Relaxed structures: LiBC4N4

In LiBC4N4, one B atom in 4 was replaced by Zn or Ge. All runs used one cell of 40 atoms, in which the atoms and the lattice relaxed.

LiBC4N4 (P-43m), relaxed in r2SCAN:
{"group": "P-43m", "cell": {"a": 5.49}, "sites": [["B", "1b", 0.5, 0.5, 0.5], ["C", "4e", 0.3334, 0.3334, 0.6666], ["Li", "1a", 0, 0, 0], ["N", "4e", 0.2124, 0.2124, 0.7876]]}

LiBC4N4 (P-43m), relaxed in r2SCAN+rVV10:
{"group": "P-43m", "cell": {"a": 5.463}, "sites": [["B", "1b", 0.5, 0.5, 0.5], ["C", "4e", 0.3328, 0.3328, 0.6672], ["Li", "1a", 0, 0, 0], ["N", "4e", 0.2113, 0.2113, 0.7887]]}

Zn substituting for B in LiBC4N4 (P-43m), 1 in 4, spin-polarized, relaxed in r2SCAN:
{"group": "I-43m", "cell": {"a": 11.194}, "sites": [["B", "6b", 0, 0, 0.5], ["C", "8c", 0.1011, 0.1011, 0.1011], ["C", "24g", 0.0806, 0.0806, 0.5841], ["Li", "8c", 0.2358, 0.2358, 0.7642], ["N", "8c", 0.1609, 0.1609, 0.1609], ["N", "24g", 0.1368, 0.1368, 0.6493], ["Zn", "2a", 0, 0, 0]]}

Zn substituting for B in LiBC4N4 (P-43m), 1 in 4, spin-polarized, relaxed in PBEsol:
{"group": "I-43m", "cell": {"a": 11.205}, "sites": [["B", "6b", 0, 0, 0.5], ["C", "8c", 0.1005, 0.1005, 0.1005], ["C", "24g", 0.0804, 0.0804, 0.5837], ["Li", "8c", 0.2361, 0.2361, 0.7639], ["N", "8c", 0.1606, 0.1606, 0.1606], ["N", "24g", 0.1372, 0.1372, 0.6488], ["Zn", "2a", 0, 0, 0]]}

Zn substituting for B in LiBC4N4 (P-43m), 1 in 4, spin-polarized, relaxed in r2SCAN+rVV10:
{"group": "I-43m", "cell": {"a": 11.138}, "sites": [["B", "6b", 0, 0, 0.5], ["C", "8c", 0.1014, 0.1014, 0.1014], ["C", "24g", 0.0809, 0.0809, 0.5844], ["Li", "8c", 0.2356, 0.2356, 0.7644], ["N", "8c", 0.1614, 0.1614, 0.1614], ["N", "24g", 0.1372, 0.1372, 0.6501], ["Zn", "2a", 0, 0, 0]]}

Ge substituting for B in LiBC4N4 (P-43m), 1 in 4, spin-polarized, relaxed in r2SCAN:
{"group": "I-43m", "cell": {"a": 11.153}, "sites": [["B", "6b", 0, 0, 0.5], ["C", "8c", 0.098, 0.098, 0.098], ["C", "24g", 0.081, 0.081, 0.5843], ["Ge", "2a", 0, 0, 0], ["Li", "8c", 0.2386, 0.2386, 0.7614], ["N", "8c", 0.1581, 0.1581, 0.1581], ["N", "24g", 0.1375, 0.1375, 0.6494]]}

Ge substituting for B in LiBC4N4 (P-43m), 1 in 4, spin-polarized, relaxed in PBEsol:
{"group": "I-43m", "cell": {"a": 11.173}, "sites": [["B", "6b", 0, 0, 0.5], ["C", "8c", 0.098, 0.098, 0.098], ["C", "24g", 0.0807, 0.0807, 0.5839], ["Ge", "2a", 0, 0, 0], ["Li", "8c", 0.2384, 0.2384, 0.7616], ["N", "8c", 0.1583, 0.1583, 0.1583], ["N", "24g", 0.1376, 0.1376, 0.6492]]}

Ge substituting for B in LiBC4N4 (P-43m), 1 in 4, spin-polarized, relaxed in r2SCAN+rVV10:
{"group": "I-43m", "cell": {"a": 11.098}, "sites": [["B", "6b", 0, 0, 0.5], ["C", "8c", 0.0984, 0.0984, 0.0984], ["C", "24g", 0.0812, 0.0812, 0.5846], ["Ge", "2a", 0, 0, 0], ["Li", "8c", 0.2382, 0.2382, 0.7618], ["N", "8c", 0.1587, 0.1587, 0.1587], ["N", "24g", 0.1379, 0.1379, 0.6504]]}
